Au3N (Pm-3m)

This crystal was modelled from Cu3N (Pm-3m) by replacing Cu by Au.

How was it computed?
The geometry is from r2SCAN (our DFT code, 500 eV cutoff) under symmetry constraints. Single-point runs followed with RPA@r2SCAN (VASP). Values from the hybrid HSE06 (our DFT code) and PBEsol (VASP) follow a separate relaxation.

Computing times, on virtual CPUs of a shared AMD EPYC server
Method | k-points | One run
r2SCAN (our DFT code) | 6×6×6 | 11 s on 1 CPU
r2SCAN (VASP) | 6×6×6 | not given
PBEsol (VASP) | 6×6×6 | not given
MN15-L (VASP) | 6×6×6 | not given
SCAN (GPAW) | 6×6×6 | not given
HISS (our DFT code) | 6×6×6 | 24 s on 2 CPUs
HSE06 (our DFT code) | 6×6×6 | 35 s on 2 CPUs
RPA@r2SCAN (VASP) | n/a | not given
One run is the wall time to compute the 4-atom cell from scratch, at fixed geometry with those k-points, plus any analysis of its bands, orbitals and charges, which differs between methods. The RPA's time for a cell covers about twenty starts of its program, on the primitive cell and several k-meshes, which count as one run.

The RPA's numerical error is about 5 meV per atom in a crystal with a clear gap and 15 in one without, or at times three times that, so it doesn't resolve smaller differences.

Where are the atoms?
The crystal is cubic (Pm-3m). Its primitive cell in POSCAR format:
Au3N
1.0
4.2821 0 0
0 4.2821 0
0 0 4.2821
N Au
1 3
Direct
0.5 0.5 0.5
0 0.5 0.5
0.5 0 0.5
0.5 0.5 0

What does the calculation predict?
Property | r2SCAN | HSE06 | PBEsol | RPA@r2SCAN
Band gap (eV) | 0.43 | 1.24 | 0.22 | n/a
Formation energy (eV/atom) | 0.831 | 0.868 | 0.841 | 0.935
Volume per atom (Å³) | 19.63 | 19.60 | 19.05 | n/a
Bulk modulus (GPa) | n/a | 108 | 120 | n/a
Harmonic-mean electron mass (m_e) | 0.326 | 0.343 | n/a | n/a
Harmonic-mean hole mass (m_e) | 0.20 | 0.20 | n/a | n/a
Shear modulus (GPa) | n/a | 28 | 24 | n/a

In r2SCAN the gap is indirect; the valence edge is mainly Au d and Au s; the conduction edge is mainly Au s, Au d and N s. The hybrid HISS in our DFT code disagrees on the harmonic-mean electron mass, giving 0.189 m_e.

What is known of its stability?
At 0 K, r2SCAN finds no imaginary vibration at the zone centre, though PBEsol finds a vibration that is very soft or unstable. In r2SCAN it is unstable against its elements.